Relaxed structures: Cd3ZnS2Se2

In Cd3ZnS2Se2, every Zn atom was replaced by Be, Mg, Sn or Hg. Each began in the structure of Cd3ZnS2Se2, and the atoms and the lattice relaxed within its symmetry.

Cd3HgS2Se2 (P3m1), relaxed in PBE (GPAW):
{"group": "P3m1", "cell": {"a": 4.295, "c": 14.015}, "sites": [["Cd", "1b", "1/3", "2/3", 0.5001], ["Cd", "1c", "2/3", "1/3", 0.2621], ["Cd", "1c", "2/3", "1/3", 0.7382], ["Hg", "1b", "1/3", "2/3", 0.9983], ["S", "1b", "1/3", "2/3", 0.3166], ["S", "1c", "2/3", "1/3", 0.5549], ["Se", "1b", "1/3", "2/3", 0.8055], ["Se", "1c", "2/3", "1/3", 0.0702]]}

Cd3SnS2Se2 (P3m1), held on the lattice of Cd3ZnS2Se2, relaxed in PBE (GPAW):
{"group": "P3m1", "cell": {"a": 4.192, "c": 13.768}, "sites": [["Cd", "1b", "1/3", "2/3", 0.5041], ["Cd", "1c", "2/3", "1/3", 0.2835], ["Cd", "1c", "2/3", "1/3", 0.7227], ["S", "1b", "1/3", "2/3", 0.3211], ["S", "1c", "2/3", "1/3", 0.5417], ["Se", "1b", "1/3", "2/3", 0.7836], ["Se", "1c", "2/3", "1/3", 0.0934], ["Sn", "1b", "1/3", "2/3", 0.9958]]}
